Relaxed structures: Cd2AsCl

In Cd2AsCl, every As atom was replaced by P, Sb or Bi. Each began in the structure of Cd2AsCl, and the atoms and the lattice relaxed within its symmetry.

Cd2PCl (P3m1), relaxed in PBE (VASP):
{"group": "P3m1", "cell": {"a": 4.362, "c": 7.128}, "sites": [["Cd", "1a", 0, 0, 0.9289], ["Cd", "1b", "1/3", "2/3", 0.5492], ["Cl", "1a", 0, 0, 0.3779], ["P", "1b", "1/3", "2/3", 0.8958]]}

Cd2PCl (P3m1), held on the lattice of Cd2AsCl, relaxed in PBE (VASP):
{"group": "P3m1", "cell": {"a": 4.508, "c": 7.052}, "sites": [["Cd", "1a", 0, 0, 0.9245], ["Cd", "1b", "1/3", "2/3", 0.5468], ["Cl", "1a", 0, 0, 0.3827], ["P", "1b", "1/3", "2/3", 0.8978]]}
